Relaxed structures: KBr

Hydrostatic pressure was applied to KBr. The atoms and the lattice relaxed at each pressure.

KBr (Fm-3m), relaxed in PBE+D3 (CP2K):
{"group": "Fm-3m", "cell": {"a": 6.713}, "sites": [["Br", "4b", 0, 0, 0.5], ["K", "4a", 0, 0, 0]]}

KBr (Fm-3m), at 1 GPa, relaxed in r2SCAN (VASP):
{"group": "Fm-3m", "cell": {"a": 6.49}, "sites": [["Br", "4b", 0, 0, 0.5], ["K", "4a", 0, 0, 0]]}

KBr (Fm-3m), at 1 GPa, relaxed in LDA (GPAW):
{"group": "Fm-3m", "cell": {"a": 6.268}, "sites": [["Br", "4b", 0, 0, 0.5], ["K", "4a", 0, 0, 0]]}

KBr (Fm-3m), at 1 GPa, relaxed in PBE+D3 (CP2K):
{"group": "Fm-3m", "cell": {"a": 6.569}, "sites": [["Br", "4b", 0, 0, 0.5], ["K", "4a", 0, 0, 0]]}

KBr (Fm-3m), at 2 GPa, relaxed in r2SCAN (VASP):
{"group": "Fm-3m", "cell": {"a": 6.397}, "sites": [["Br", "4b", 0, 0, 0.5], ["K", "4a", 0, 0, 0]]}

KBr (Fm-3m), at 2 GPa, relaxed in LDA (GPAW):
{"group": "Fm-3m", "cell": {"a": 6.193}, "sites": [["Br", "4b", 0, 0, 0.5], ["K", "4a", 0, 0, 0]]}

KBr (Fm-3m), at 2 GPa, relaxed in PBE+D3 (CP2K):
{"group": "Fm-3m", "cell": {"a": 6.457}, "sites": [["Br", "4b", 0, 0, 0.5], ["K", "4a", 0, 0, 0]]}

KBr (Fm-3m), at 3 GPa, relaxed in r2SCAN (VASP):
{"group": "Fm-3m", "cell": {"a": 6.32}, "sites": [["Br", "4b", 0, 0, 0.5], ["K", "4a", 0, 0, 0]]}

KBr (Fm-3m), at 3 GPa, relaxed in LDA (GPAW):
{"group": "Fm-3m", "cell": {"a": 6.13}, "sites": [["Br", "4b", 0, 0, 0.5], ["K", "4a", 0, 0, 0]]}

KBr (Fm-3m), at 3 GPa, relaxed in PBE+D3 (CP2K):
{"group": "Fm-3m", "cell": {"a": 6.364}, "sites": [["Br", "4b", 0, 0, 0.5], ["K", "4a", 0, 0, 0]]}
